Relaxed structures: TiRh2Si

Superlattices of TiRh2Si and TiCo2Si were built with (110) interfaces. Each has n planes of Rh and then n of Co, and n was varied. Indices refer to the conventional cell of the ordered crystal (I4/mmm). Each stands free: its atoms and lattice relaxed, so the two kinds of layer share one in-plane lattice. The two pure crystals are given unstrained, in the same structure.

TiRh2Si (I4/mmm), relaxed in PBEsol (Quantum ESPRESSO):
{"group": "I4/mmm", "cell": {"a": 3.912, "c": 7.015}, "sites": [["Rh", "4d", 0, 0.5, 0.25], ["Si", "2b", 0, 0, 0.5], ["Ti", "2a", 0, 0, 0]]}

TiCoRhSi (Cmmm), 2 + 2 superlattice, relaxed in r2SCAN (VASP):
{"group": "Cmmm", "cell": {"a": 5.49, "b": 6.696, "c": 10.97}, "sites": [["Co", "8m", 0.25, 0.25, 0.1195], ["Rh", "8m", 0.25, 0.25, 0.3694], ["Si", "2a", 0, 0, 0], ["Si", "2d", 0, 0, 0.5], ["Si", "4l", 0, 0.5, 0.2389], ["Ti", "2b", 0, 0.5, 0], ["Ti", "2c", 0, 0.5, 0.5], ["Ti", "4k", 0, 0, 0.2365]]}

TiCo2Si (Fm-3m), spin-polarized, relaxed in PBEsol (Quantum ESPRESSO):
{"group": "Fm-3m", "cell": {"a": 5.678}, "sites": [["Co", "8c", 0.25, 0.25, 0.25], ["Si", "4b", 0, 0, 0.5], ["Ti", "4a", 0, 0, 0]]}
